Relaxed structures: Ca2RuZn6

Films of Ca2RuZn6 with (0001) faces were cut to different thicknesses. Each has the bulk's composition, and bare surfaces. Indices refer to the conventional cell of the ordered crystal (P-3m1). The in-plane lattice was held at the bulk's, and all atoms relaxed.

Ca2RuZn6 (P-3m1), relaxed in PBEsol:
{"group": "P-3m1", "cell": {"a": 5.6, "c": 5.807}, "sites": [["Ca", "2d", "1/3", "2/3", 0.1375], ["Ru", "1a", 0, 0, 0], ["Zn", "6i", 0.1737, 0.3473, 0.6708]]}

Ca2RuZn6 (P-3m1), relaxed in r2SCAN+SOC:
{"group": "P-3m1", "cell": {"a": 5.656, "c": 5.825}, "sites": [["Ca", "2d", "1/3", "2/3", 0.1394], ["Ru", "1a", 0, 0, 0], ["Zn", "6i", 0.1733, 0.3466, 0.6712]]}

The (0001) surface of Ca2RuZn6 (P-3m1), 5.8 Å film, relaxed in r2SCAN:
9
Lattice="5.6567 0 0 -2.8283 4.8988 0 0 0 16.8237" pbc="T T F"
Zn 1.451 0.838 6.516
Zn 4.206 0.838 6.516
Zn 2.828 3.224 6.516
Ca 0 3.266 7.714
Ru 0 0 8.412
Ca 2.828 1.633 9.109
Zn 0 1.675 10.308
Zn -1.378 4.061 10.308
Zn 1.378 4.061 10.308

The (0001) surface of Ca2RuZn6 (P-3m1), 5.8 Å film, relaxed in PBEsol:
9
Lattice="5.6004 0 0 -2.8002 4.8501 0 0 0 16.8237" pbc="T T F"
Zn 1.439 0.831 6.51
Zn 4.162 0.831 6.51
Zn 2.8 3.189 6.51
Ca 0 3.233 7.73
Ru 0 0 8.412
Ca 2.8 1.617 9.094
Zn 0 1.661 10.314
Zn -1.362 4.02 10.314
Zn 1.362 4.02 10.314

The (0001) surface of Ca2RuZn6 (P-3m1), 5.8 Å film, relaxed in r2SCAN+SOC:
9
Lattice="5.6554 0 0 -2.8277 4.8978 0 0 0 16.8237" pbc="T T F"
Zn 1.451 0.838 6.515
Zn 4.205 0.838 6.515
Zn 2.828 3.223 6.515
Ca 0 3.265 7.714
Ru 0 0 8.412
Ca 2.828 1.633 9.11
Zn 0 1.675 10.308
Zn -1.377 4.06 10.308
Zn 1.377 4.06 10.308

The (0001) surface of Ca2RuZn6 (P-3m1), 11.6 Å film, relaxed in r2SCAN:
18
Lattice="5.6567 0 0 -2.8283 4.8988 0 0 0 22.6311" pbc="T T F"
Zn 1.491 0.861 6.497
Zn 4.165 0.861 6.497
Zn 2.828 3.177 6.497
Ca 0 3.266 7.697
Ru 0 0 8.265
Ca 2.828 1.633 9.254
Zn 0 1.655 10.307
Zn -1.395 4.071 10.307
Zn 1.395 4.071 10.307
Zn 1.433 0.828 12.324
Zn 4.223 0.828 12.324
Zn 2.828 3.244 12.324
Ca 0 3.266 13.377
Ru 0 0 14.366
Ca 2.828 1.633 14.934
Zn 0 1.722 16.134
Zn -1.337 4.038 16.134
Zn 1.337 4.038 16.134

The (0001) surface of Ca2RuZn6 (P-3m1), 11.6 Å film, relaxed in PBEsol:
18
Lattice="5.6004 0 0 -2.8002 4.8501 0 0 0 22.6311" pbc="T T F"
Zn 1.474 0.851 6.503
Zn 4.126 0.851 6.503
Zn 2.8 3.148 6.503
Ca 0 3.233 7.718
Ru 0 0 8.294
Ca 2.8 1.617 9.24
Zn 0 1.649 10.315
Zn -1.372 4.026 10.315
Zn 1.372 4.026 10.315
Zn 1.428 0.824 12.316
Zn 4.173 0.824 12.316
Zn 2.8 3.201 12.316
Ca 0 3.233 13.391
Ru 0 0 14.337
Ca 2.8 1.617 14.913
Zn 0 1.702 16.128
Zn -1.326 3.999 16.128
Zn 1.326 3.999 16.128

The (0001) surface of Ca2RuZn6 (P-3m1), 11.6 Å film, relaxed in r2SCAN+SOC:
18
Lattice="5.6554 0 0 -2.8277 4.8978 0 0 0 22.6311" pbc="T T F"
Zn 1.491 0.861 6.497
Zn 4.164 0.861 6.497
Zn 2.828 3.176 6.497
Ca 0 3.265 7.697
Ru 0 0 8.267
Ca 2.828 1.633 9.253
Zn 0 1.656 10.308
Zn -1.394 4.07 10.308
Zn 1.394 4.07 10.308
Zn 1.434 0.828 12.323
Zn 4.222 0.828 12.323
Zn 2.828 3.242 12.323
Ca 0 3.265 13.378
Ru 0 0 14.364
Ca 2.828 1.633 14.934
Zn 0 1.722 16.134
Zn -1.337 4.037 16.134
Zn 1.337 4.037 16.134

The (0001) surface of Ca2RuZn6 (P-3m1), 17.4 Å film, relaxed in r2SCAN:
27
Lattice="5.6567 0 0 -2.8283 4.8988 0 0 0 28.4384" pbc="T T F"
Zn 1.49 0.86 6.493
Zn 4.167 0.86 6.493
Zn 2.828 3.179 6.493
Ca 0 3.266 7.697
Ru 0 0 8.269
Ca 2.828 1.633 9.238
Zn 0 1.66 10.304
Zn -1.391 4.069 10.304
Zn 1.391 4.069 10.304
Zn 1.472 0.85 12.308
Zn 4.185 0.85 12.308
Zn 2.828 3.199 12.308
Ca 0 3.266 13.392
Ru 0 0 14.219
Ca 2.828 1.633 15.047
Zn 0 1.7 16.131
Zn -1.356 4.049 16.131
Zn 1.356 4.049 16.131
Zn 1.438 0.83 18.134
Zn 4.219 0.83 18.134
Zn 2.828 3.239 18.134
Ca 0 3.266 19.201
Ru 0 0 20.17
Ca 2.828 1.633 20.742
Zn 0 1.72 21.946
Zn -1.339 4.039 21.946
Zn 1.339 4.039 21.946

The (0001) surface of Ca2RuZn6 (P-3m1), 17.4 Å film, relaxed in PBEsol:
27
Lattice="5.6004 0 0 -2.8002 4.8501 0 0 0 28.4384" pbc="T T F"
Zn 1.472 0.85 6.503
Zn 4.128 0.85 6.503
Zn 2.8 3.15 6.503
Ca 0 3.233 7.721
Ru 0 0 8.303
Ca 2.8 1.617 9.233
Zn 0 1.654 10.317
Zn -1.368 4.023 10.317
Zn 1.368 4.023 10.317
Zn 1.459 0.843 12.307
Zn 4.141 0.843 12.307
Zn 2.8 3.165 12.307
Ca 0 3.233 13.411
Ru 0 0 14.219
Ca 2.8 1.617 15.027
Zn 0 1.685 16.131
Zn -1.341 4.007 16.131
Zn 1.341 4.007 16.131
Zn 1.432 0.827 18.122
Zn 4.168 0.827 18.122
Zn 2.8 3.197 18.122
Ca 0 3.233 19.205
Ru 0 0 20.135
Ca 2.8 1.617 20.718
Zn 0 1.7 21.935
Zn -1.328 4 21.935
Zn 1.328 4 21.935

The (0001) surface of Ca2RuZn6 (P-3m1), 17.4 Å film, relaxed in r2SCAN+SOC:
27
Lattice="5.6554 0 0 -2.8277 4.8978 0 0 0 28.4384" pbc="T T F"
Zn 1.49 0.86 6.493
Zn 4.166 0.86 6.493
Zn 2.828 3.178 6.493
Ca 0 3.265 7.698
Ru 0 0 8.27
Ca 2.828 1.633 9.237
Zn 0 1.659 10.306
Zn -1.391 4.068 10.306
Zn 1.391 4.068 10.306
Zn 1.473 0.85 12.307
Zn 4.183 0.85 12.307
Zn 2.828 3.197 12.307
Ca 0 3.265 13.392
Ru 0 0 14.219
Ca 2.828 1.633 15.046
Zn 0 1.7 16.131
Zn -1.355 4.048 16.131
Zn 1.355 4.048 16.131
Zn 1.437 0.83 18.132
Zn 4.218 0.83 18.132
Zn 2.828 3.238 18.132
Ca 0 3.265 19.201
Ru 0 0 20.168
Ca 2.828 1.633 20.741
Zn 0 1.72 21.945
Zn -1.338 4.038 21.945
Zn 1.338 4.038 21.945
